Relaxed structures: LiTaO2

In LiTaO2, every Li atom was replaced by Na or K. Each began in the structure of LiTaO2, and the atoms and the lattice relaxed within its symmetry.

LiTaO2 (R3m), relaxed in PBEsol (VASP):
{"group": "R3m", "cell": {"a": 2.879, "c": 15.941}, "sites": [["Li", "3a", 0, 0, 0.0001], ["O", "3a", 0, 0, 0.4111], ["O", "3a", 0, 0, 0.5789], ["Ta", "3a", 0, 0, 0.8285]]}

LiTaO2 (R3m), relaxed in LDA (GPAW):
{"group": "R3m", "cell": {"a": 2.857, "c": 15.775}, "sites": [["Li", "3a", 0, 0, 0], ["O", "3a", 0, 0, 0.4114], ["O", "3a", 0, 0, 0.5787], ["Ta", "3a", 0, 0, 0.8285]]}

NaTaO2 (R3m), relaxed in PBEsol (VASP):
{"group": "R3m", "cell": {"a": 2.931, "c": 17.629}, "sites": [["Na", "3a", 0, 0, 0.0014], ["O", "3a", 0, 0, 0.4298], ["O", "3a", 0, 0, 0.5791], ["Ta", "3a", 0, 0, 0.1712]]}

NaTaO2 (R3m), relaxed in LDA (GPAW):
{"group": "R3m", "cell": {"a": 2.903, "c": 17.349}, "sites": [["Na", "3a", 0, 0, 0.9987], ["O", "3a", 0, 0, 0.4207], ["O", "3a", 0, 0, 0.5705], ["Ta", "3a", 0, 0, 0.8288]]}

KTaO2 (R3m), relaxed in LDA (GPAW):
{"group": "R3m", "cell": {"a": 2.949, "c": 19.165}, "sites": [["K", "3a", 0, 0, 0.0016], ["O", "3a", 0, 0, 0.4378], ["O", "3a", 0, 0, 0.5708], ["Ta", "3a", 0, 0, 0.1711]]}
